Computed properties of Hf2Si3C3Sn2 (R3m)

Hf2Si3C3Sn2 was derived from Ge2Si3C3Sn2 (R3m; itself made from SiC by substitution) by replacing Ge by Hf.

How was it computed?
The geometry is from LDA (420 eV cutoff) under symmetry constraints. Values from the machine-learned potential MACE-MPA-0 follow a separate relaxation.

Computing times, on virtual CPUs of a shared Intel Xeon (Granite Rapids) server
Method | k-points | One run
LDA | 11×11×11 | 4 min on 2 CPUs
MACE-MPA-0 | n/a | under 1 s on 1 CPU
One run is the wall time to compute the 10-atom cell from scratch, at fixed geometry with those k-points, plus any analysis of its bands, orbitals and charges, which differs between methods.

A machine-learned potential finds that this structure, once disturbed, distorts and gains at least 181 meV per atom. The density of states is a broadened average over interpolated bands, and can be 20% or more from the value at the Fermi level itself. The formation energy's elemental references include diamond-cubic C.

Where are the atoms?
The crystal is trigonal (R3m). Its primitive cell in extended XYZ format, in Å:
10
Lattice="-3.1617 0 0 1.5809 -2.7381 0 1.5809 0.9127 18.1492" pbc="T T T"
C -1.581 -0.913 2.727
C 1.581 -0.913 15.325
C 0 -1.825 17.756
Si 0 0 3.351
Si 1.581 -0.913 13.469
Si 0 -1.825 15.938
Hf 0 0 6.119
Hf 0 -1.825 11.458
Sn -1.581 -0.913 0.553
Sn 0 -1.825 8.588

What does the calculation predict?
Property | LDA | MACE-MPA-0
Formation energy (eV/atom) | 0.248 | 0.230
Volume per atom (Å³) | 15.71 | 16.42
Density of states at E_F (states/eV per atom) | 0.32 | n/a

It has no band gap in LDA, and the states at the Fermi level are mainly Hf d.

What is known of its stability?
At 0 K, MACE-MPA-0 finds it unstable, with imaginary vibration at the zone centre (down to 49i cm⁻¹). In LDA it is unstable against its elements.